Relaxed structures: Nb3Sb

In strained Nb3Sb, one Nb atom in 24 (site 1 of 2) was replaced by V or Zr. All runs used one cell of 32 atoms, in which the atoms and the lattice normal to the strained plane relaxed.

V substituting for Nb (site 1 of 2) in Nb3Sb (P42/mmc), under -2.4% of biaxial strain in the (001) plane, 1 in 24, relaxed in LDA:
{"group": "Imm2", "cell": {"a": 10.155, "b": 10.558, "c": 10.155}, "sites": [["Nb", "2a", 0, 0, 0.1243], ["Nb", "2a", 0, 0, 0.376], ["Nb", "2a", 0, 0, 0.6235], ["Nb", "2a", 0, 0, 0.8762], ["Nb", "2b", 0, 0.5, 0.124], ["Nb", "2b", 0, 0.5, 0.3815], ["Nb", "2b", 0, 0.5, 0.8719], ["Nb", "8e", 0.126, 0.2498, 0.2507], ["Nb", "8e", 0.1262, 0.2504, 0.75], ["Nb", "8e", 0.2493, 0.375, 0.5001], ["Nb", "8e", 0.2499, 0.1248, 0.4992], ["Sb", "4c", 0.2471, 0.5, 0.748], ["Sb", "4c", 0.2494, 0.5, 0.2498], ["Sb", "4d", 0, 0.2504, 0.0003], ["Sb", "4d", 0, 0.2523, 0.5015], ["V", "2b", 0, 0.5, 0.6237]]}

Zr substituting for Nb (site 1 of 2) in Nb3Sb (P42/mmc), under -2.4% of biaxial strain in the (001) plane, 1 in 24, relaxed in LDA:
{"group": "Imm2", "cell": {"a": 10.155, "b": 10.644, "c": 10.155}, "sites": [["Nb", "2a", 0, 0, 0.1232], ["Nb", "2a", 0, 0, 0.3765], ["Nb", "2a", 0, 0, 0.6236], ["Nb", "2a", 0, 0, 0.8768], ["Nb", "2b", 0, 0.5, 0.1236], ["Nb", "2b", 0, 0.5, 0.3736], ["Nb", "2b", 0, 0.5, 0.8799], ["Nb", "8e", 0.1263, 0.2502, 0.2499], ["Nb", "8e", 0.1272, 0.2494, 0.7505], ["Nb", "8e", 0.249, 0.1257, 0.9994], ["Nb", "8e", 0.2498, 0.3752, 0.0001], ["Sb", "4c", 0.2487, 0, 0.2502], ["Sb", "4c", 0.2496, 0, 0.7499], ["Sb", "4d", 0, 0.2488, 0.4999], ["Sb", "4d", 0, 0.2498, 0.0001], ["Zr", "2b", 0, 0.5, 0.6226]]}
